Magnetic moments of Cr2MnB2 (Pnnm)

The starting structure is that of Mo2OsB2 (Pnnm), with Mo replaced by Cr, and Os replaced by Mn.

VASP relaxed the atoms and the lattice in PBE, with PBE PAW potentials (B, Cr_pv, Mn_pv), a 520 eV cutoff, Gaussian smearing of 0.1 eV and 4×3×9 k-points along the computed cell's own vectors. The spins are collinear and spin–orbit coupling is left out, so no moment has an orbital part. An atom's moment is the part within a sphere round it, so the atoms' moments needn't add up to the cell's.

Computing times, on virtual CPUs of a shared Intel Xeon server
Method | k-points | Work | Runs | Total CPU time
PBE (VASP) | 4×3×9 | 1 cell of 20 atoms, relaxed | 5 | 2.3 h
A total includes any relaxation, mostly from another method's geometry, and further runs for band edges, spin states, other properties or references, whose cells and meshes can differ.

The PBE formation energy is against the pure elements, each relaxed by the same method, and has no fitted corrections. In a test on known compounds, such values lay typically 0.05 eV per atom from measured enthalpies, and over 0.18 in one case of ten. It doesn't show whether the crystal is stable against other compounds.

The crystal is orthorhombic (Pnnm). Its 20-atom cell in POSCAR format:
Cr2MnB2
1.0
6.8737 0 0
0 8.9315 0
0 0 2.8721
B Cr Mn
8 8 4
Direct
0.1191 0.4605 0.5
0.8809 0.5395 0.5
0.3809 0.9605 0
0.6191 0.0395 0
0.1205 0.2605 0.5
0.8795 0.7395 0.5
0.3795 0.7605 0
0.6205 0.2395 0
0.8152 0.1329 0.5
0.1848 0.8671 0.5
0.6848 0.6329 0
0.3152 0.3671 0
0.582 0.8612 0.5
0.418 0.1388 0.5
0.918 0.3612 0
0.082 0.6388 0
0.6208 0.4018 0.5
0.3792 0.5982 0.5
0.8792 0.9018 0
0.1208 0.0982 0

Spin moments in μB, in the same order of atoms:
PBE: 0.00 0.00 0.00 0.00 0.00 0.00 0.00 0.00 0.00 0.00 0.00 0.00 0.00 0.00 0.00 0.00 0.00 0.00 0.00 0.00

Net spin moment of the 20-atom cell: PBE gives 0.00 μB
Formation energy: PBE gives −0.433 eV/atom
Volume: PBE gives 8.82 Å³ per atom

In PBE the state given has no atom with a moment of 0.1 μB or more, and no gap or one of under 0.1 eV. Its spins started with sizes of 3 μB on Cr and 4 μB on Mn. The crystal was first relaxed from a start with parallel spins, and two other patterns of signs were then tried at that geometry. Both ended with much the same moments as the first. An order that wasn't tried may lie lower. The relaxation kept the symmetry of the atoms and their starting spins. Any distortions of under 0.02 Å were then averaged out.